WZrS3Se (P3m1)

WZrS3Se was derived from WMoS3Se (P3m1; itself made from MoS2 by substitution) by replacing Mo by Zr.

Structure relaxed by PBE+D3(BJ) in the program VASP.

Computing times, on virtual CPUs of a shared server
Method | k-points | One run
PBE+D3(BJ) (VASP) | 12×12×2 | 2.3 min on 8 CPUs
One run is the wall time to compute the 12-atom cell from scratch, at fixed geometry with those k-points, plus any analysis of its bands, orbitals and charges, which differs between methods.

The density of states is a broadened average over interpolated bands, and can be 20% or more from the value at the Fermi level itself. The formation energy's elemental references include the S8 molecule.

The crystal is trigonal (P3m1). Its primitive cell in extended XYZ format, in Å:
12
Lattice="-1.6742 -2.8999 0 -1.6742 2.8999 0 0 0 -24.5755" pbc="T T T"
S -1.674 0.967 -20.033
S -1.674 0.967 -23.288
S 0 0 -4.619
S -1.674 0.967 -7.544
S 0 0 -1.601
S -1.674 0.967 -10.564
Se 0 0 -17.124
Se 0 0 -13.526
Zr 0 0 -21.658
Zr -1.674 0.967 -15.332
W 0 0 -9.053
W -1.674 0.967 -3.111

Property | PBE+D3(BJ)
Formation energy (eV/atom) | −1.018
Volume per atom (Å³) | 19.89
Density of states within 0.4 eV of E_F (states/eV per atom) | 0.26

It has no band gap in PBE+D3(BJ), and the states at the Fermi level are mainly Zr d and Se p.